Tetragonal LuPu3Zn8 from first principles

This crystal was built from PuZn2 (Fd-3m) by replacing 25% of the Pu by Lu in an ordered pattern.

How was it computed?
The geometry is from PBEsol (420 eV cutoff) under symmetry constraints. Values from the hybrid HSE06 follow a separate relaxation.

Computing times, on virtual CPUs of a shared AMD EPYC server
Method | k-points | One run
PBEsol | 7×7×5 | 2.2 min on 4 CPUs
HSE06 | 7×7×5 | 18 min on 16 CPUs
One run is the wall time to compute the 12-atom cell from scratch, at fixed geometry with those k-points, plus any analysis of its bands, orbitals and charges, which differs between methods.

In compounds of U, Np and Pu the orbital moment opposes the spin and is usually the larger, so a spin moment doesn't compare with a measured moment. Several 5f metals to which DFT gives moments, such as δ-Pu and UAl2, really have no magnetic order. Spin-orbit coupling is left out of the properties listed below, though it is strong in a 5f shell. Energies that count from Pu use its fcc form with parallel spins, and not the stable α phase. PBEsol: Without a Hubbard U, the 5f levels lie too near the Fermi level, and PBEsol's volumes for magnetic 5f compounds are typically 4 to 5% below the measured ones. HSE06: A partly filled 5f shell can settle in one of several states, which need not be the lowest, nor the same in every cell. HSE06 tends to make a metal's bands too wide and its moments too large, so a GGA is often nearer to measurement. Bulk LuPu3Zn8 was computed with parallel spins. At its relaxed geometry under PBEsol, the lower of two antiparallel starts ends about 25 meV per magnetic atom lower, so the moment, gap and stability given are not the ground state's.

Where are the atoms?
The crystal is tetragonal (P-4m2). Its primitive cell in fractional coordinates:
a, b, c = 5.316, 5.316, 7.531 Å; α, β, γ = 90°, 90°, 90°
Zn 0 0.7484 0.8798
Zn 0.5 0.2514 0.3712
Zn 0.2484 0.5 0.6202
Zn 0.7514 0 0.1288
Zn 0.7516 0.5 0.6202
Zn 0.2486 0 0.1288
Zn 0 0.2516 0.8798
Zn 0.5 0.7486 0.3712
Lu 0 0.5 0.25
Pu 0.5 0 0.75
Pu 0 0 0.5132
Pu 0.5 0.5 0.9868

What does the calculation predict?
Method | Formation energy (eV/atom) | Spin moment per atom (μB) | Volume per atom (Å³) | Bulk modulus (GPa)
PBEsol | −0.276 | 1.36 | 17.73 | 80
HSE06 | n/a | 1.34 | 19.71 | n/a

It has no band gap in PBEsol, and the states at the Fermi level are mainly Pu f. It has none in HSE06 either.

What is known of its stability?
At 0 K, PBEsol finds no imaginary vibration at the zone centre. Its PBEsol energy of mixing from PuZn2 and LuZn2 in the Fd-3m structure is +9 meV/atom.